Relaxed structures: HgCd3S2Te2

In HgCd3S2Te2, every Hg atom was replaced by Mg or Pb. Each began in the structure of HgCd3S2Te2, and the atoms and the lattice relaxed within its symmetry.

HgCd3S2Te2 (P3m1), relaxed in HSE12s (VASP):
{"group": "P3m1", "cell": {"a": 4.398, "c": 14.424}, "sites": [["Cd", "1b", "1/3", "2/3", 0.513], ["Cd", "1c", "2/3", "1/3", 0.2376], ["Cd", "1c", "2/3", "1/3", 0.7373], ["Hg", "1b", "1/3", "2/3", 0.0127], ["S", "1b", "1/3", "2/3", 0.1901], ["S", "1b", "1/3", "2/3", 0.6896], ["Te", "1c", "2/3", "1/3", 0.4349], ["Te", "1c", "2/3", "1/3", 0.9349]]}

MgCd3S2Te2 (P3m1), relaxed in r2SCAN (our DFT code):
{"group": "P3m1", "cell": {"a": 4.377, "c": 14.273}, "sites": [["Cd", "1b", "1/3", "2/3", 0.5134], ["Cd", "1c", "2/3", "1/3", 0.2344], ["Cd", "1c", "2/3", "1/3", 0.7408], ["Mg", "1b", "1/3", "2/3", 0.0136], ["S", "1b", "1/3", "2/3", 0.1846], ["S", "1b", "1/3", "2/3", 0.6911], ["Te", "1c", "2/3", "1/3", 0.4328], ["Te", "1c", "2/3", "1/3", 0.9393]]}

MgCd3S2Te2 (P3m1), relaxed in PBEsol (our DFT code):
{"group": "P3m1", "cell": {"a": 4.335, "c": 14.18}, "sites": [["Cd", "1b", "1/3", "2/3", 0.5135], ["Cd", "1c", "2/3", "1/3", 0.235], ["Cd", "1c", "2/3", "1/3", 0.7398], ["Mg", "1b", "1/3", "2/3", 0.0143], ["S", "1b", "1/3", "2/3", 0.1862], ["S", "1b", "1/3", "2/3", 0.6907], ["Te", "1c", "2/3", "1/3", 0.4329], ["Te", "1c", "2/3", "1/3", 0.9376]]}

MgCd3S2Te2 (P3m1), relaxed in HSE12s (VASP):
{"group": "P3m1", "cell": {"a": 4.375, "c": 14.276}, "sites": [["Cd", "1b", "1/3", "2/3", 0.5131], ["Cd", "1c", "2/3", "1/3", 0.2341], ["Cd", "1c", "2/3", "1/3", 0.7414], ["Mg", "1b", "1/3", "2/3", 0.0137], ["S", "1b", "1/3", "2/3", 0.1841], ["S", "1b", "1/3", "2/3", 0.691], ["Te", "1c", "2/3", "1/3", 0.4327], ["Te", "1c", "2/3", "1/3", 0.9399]]}

MgCd3S2Te2 (P3m1), relaxed in HSE06 (VASP):
{"group": "P3m1", "cell": {"a": 4.379, "c": 14.291}, "sites": [["Cd", "1b", "1/3", "2/3", 0.5131], ["Cd", "1c", "2/3", "1/3", 0.2344], ["Cd", "1c", "2/3", "1/3", 0.7413], ["Mg", "1b", "1/3", "2/3", 0.0137], ["S", "1b", "1/3", "2/3", 0.1843], ["S", "1b", "1/3", "2/3", 0.6909], ["Te", "1c", "2/3", "1/3", 0.4327], ["Te", "1c", "2/3", "1/3", 0.9396]]}

MgCd3S2Te2 (P3m1), relaxed in LDA (CP2K):
{"group": "P3m1", "cell": {"a": 4.315, "c": 14.125}, "sites": [["Cd", "1b", "1/3", "2/3", 0.5134], ["Cd", "1c", "2/3", "1/3", 0.2349], ["Cd", "1c", "2/3", "1/3", 0.7398], ["Mg", "1b", "1/3", "2/3", 0.0139], ["S", "1b", "1/3", "2/3", 0.1869], ["S", "1b", "1/3", "2/3", 0.6906], ["Te", "1c", "2/3", "1/3", 0.4328], ["Te", "1c", "2/3", "1/3", 0.9377]]}

PbCd3S2Te2 (P3m1), unstable to distortion according to a learned potential, relaxed in PBEsol (our DFT code):
{"group": "P3m1", "cell": {"a": 4.311, "c": 15.446}, "sites": [["Cd", "1b", "1/3", "2/3", 0.5152], ["Cd", "1c", "2/3", "1/3", 0.2576], ["Cd", "1c", "2/3", "1/3", 0.7198], ["Pb", "1b", "1/3", "2/3", 0.0167], ["S", "1b", "1/3", "2/3", 0.2128], ["S", "1b", "1/3", "2/3", 0.6803], ["Te", "1c", "2/3", "1/3", 0.442], ["Te", "1c", "2/3", "1/3", 0.9056]]}

PbCd3S2Te2 (P3m1), unstable to distortion according to a learned potential, relaxed in HSE12s (VASP):
{"group": "P3m1", "cell": {"a": 4.359, "c": 15.61}, "sites": [["Cd", "1b", "1/3", "2/3", 0.5144], ["Cd", "1c", "2/3", "1/3", 0.2577], ["Cd", "1c", "2/3", "1/3", 0.7199], ["Pb", "1b", "1/3", "2/3", 0.0151], ["S", "1b", "1/3", "2/3", 0.2129], ["S", "1b", "1/3", "2/3", 0.6803], ["Te", "1c", "2/3", "1/3", 0.4429], ["Te", "1c", "2/3", "1/3", 0.9067]]}

PbCd3S2Te2 (P3m1), unstable to distortion according to a learned potential, relaxed in HSE06 (VASP):
{"group": "P3m1", "cell": {"a": 4.364, "c": 15.623}, "sites": [["Cd", "1b", "1/3", "2/3", 0.5144], ["Cd", "1c", "2/3", "1/3", 0.2579], ["Cd", "1c", "2/3", "1/3", 0.7199], ["Pb", "1b", "1/3", "2/3", 0.0152], ["S", "1b", "1/3", "2/3", 0.2129], ["S", "1b", "1/3", "2/3", 0.6803], ["Te", "1c", "2/3", "1/3", 0.4429], ["Te", "1c", "2/3", "1/3", 0.9065]]}

PbCd3S2Te2 (P3m1), unstable to distortion according to a learned potential, relaxed in LDA (CP2K):
{"group": "P3m1", "cell": {"a": 4.28, "c": 15.343}, "sites": [["Cd", "1b", "1/3", "2/3", 0.5147], ["Cd", "1c", "2/3", "1/3", 0.2567], ["Cd", "1c", "2/3", "1/3", 0.7216], ["Pb", "1b", "1/3", "2/3", 0.0169], ["S", "1b", "1/3", "2/3", 0.2113], ["S", "1b", "1/3", "2/3", 0.6804], ["Te", "1c", "2/3", "1/3", 0.441], ["Te", "1c", "2/3", "1/3", 0.9075]]}

PbCd3S2Te2 (P3m1), held on the lattice of HgCd3S2Te2, relaxed in r2SCAN (our DFT code):
{"group": "P3m1", "cell": {"a": 4.397, "c": 14.426}, "sites": [["Cd", "1b", "1/3", "2/3", 0.5124], ["Cd", "1c", "2/3", "1/3", 0.2519], ["Cd", "1c", "2/3", "1/3", 0.7108], ["Pb", "1b", "1/3", "2/3", 0.0169], ["S", "1b", "1/3", "2/3", 0.2201], ["S", "1b", "1/3", "2/3", 0.6864], ["Te", "1c", "2/3", "1/3", 0.4455], ["Te", "1c", "2/3", "1/3", 0.9061]]}

PbCd3S2Te2 (P3m1), held on the lattice of HgCd3S2Te2, relaxed in PBEsol (our DFT code):
{"group": "P3m1", "cell": {"a": 4.352, "c": 14.311}, "sites": [["Cd", "1b", "1/3", "2/3", 0.5131], ["Cd", "1c", "2/3", "1/3", 0.2515], ["Cd", "1c", "2/3", "1/3", 0.7102], ["Pb", "1b", "1/3", "2/3", 0.0176], ["S", "1b", "1/3", "2/3", 0.2202], ["S", "1b", "1/3", "2/3", 0.6871], ["Te", "1c", "2/3", "1/3", 0.4449], ["Te", "1c", "2/3", "1/3", 0.9054]]}

PbCd3S2Te2 (P3m1), held on the lattice of HgCd3S2Te2, relaxed in HSE12s (VASP):
{"group": "P3m1", "cell": {"a": 4.398, "c": 14.424}, "sites": [["Cd", "1b", "1/3", "2/3", 0.5119], ["Cd", "1c", "2/3", "1/3", 0.2524], ["Cd", "1c", "2/3", "1/3", 0.7121], ["Pb", "1b", "1/3", "2/3", 0.0162], ["S", "1b", "1/3", "2/3", 0.2189], ["S", "1b", "1/3", "2/3", 0.686], ["Te", "1c", "2/3", "1/3", 0.4456], ["Te", "1c", "2/3", "1/3", 0.907]]}

PbCd3S2Te2 (P3m1), held on the lattice of HgCd3S2Te2, relaxed in HSE06 (VASP):
{"group": "P3m1", "cell": {"a": 4.402, "c": 14.438}, "sites": [["Cd", "1b", "1/3", "2/3", 0.5119], ["Cd", "1c", "2/3", "1/3", 0.2524], ["Cd", "1c", "2/3", "1/3", 0.7121], ["Pb", "1b", "1/3", "2/3", 0.0164], ["S", "1b", "1/3", "2/3", 0.219], ["S", "1b", "1/3", "2/3", 0.686], ["Te", "1c", "2/3", "1/3", 0.4455], ["Te", "1c", "2/3", "1/3", 0.9068]]}

PbCd3S2Te2 (P3m1), held on the lattice of HgCd3S2Te2, relaxed in LDA (CP2K):
{"group": "P3m1", "cell": {"a": 4.329, "c": 14.247}, "sites": [["Cd", "1b", "1/3", "2/3", 0.5125], ["Cd", "1c", "2/3", "1/3", 0.2505], ["Cd", "1c", "2/3", "1/3", 0.7129], ["Pb", "1b", "1/3", "2/3", 0.0177], ["S", "1b", "1/3", "2/3", 0.2182], ["S", "1b", "1/3", "2/3", 0.6869], ["Te", "1c", "2/3", "1/3", 0.4435], ["Te", "1c", "2/3", "1/3", 0.9078]]}
